Relaxed structures: ScPb2NbO6

In ScPb2NbO6, every Nb atom was replaced by Ta or Bi. Each began in the structure of ScPb2NbO6, and the atoms and the lattice relaxed within its symmetry.

ScPb2BiO6 (P4/mmm), held on the lattice of ScPb2NbO6, relaxed in PBEsol (GPAW):
{"group": "P4/mmm", "cell": {"a": 4.037, "c": 8.119}, "sites": [["Bi", "1c", 0.5, 0.5, 0], ["O", "2e", 0, 0.5, 0.5], ["O", "2f", 0, 0.5, 0], ["O", "2h", 0.5, 0.5, 0.2492], ["Pb", "2g", 0, 0, 0.2841], ["Sc", "1d", 0.5, 0.5, 0.5]]}
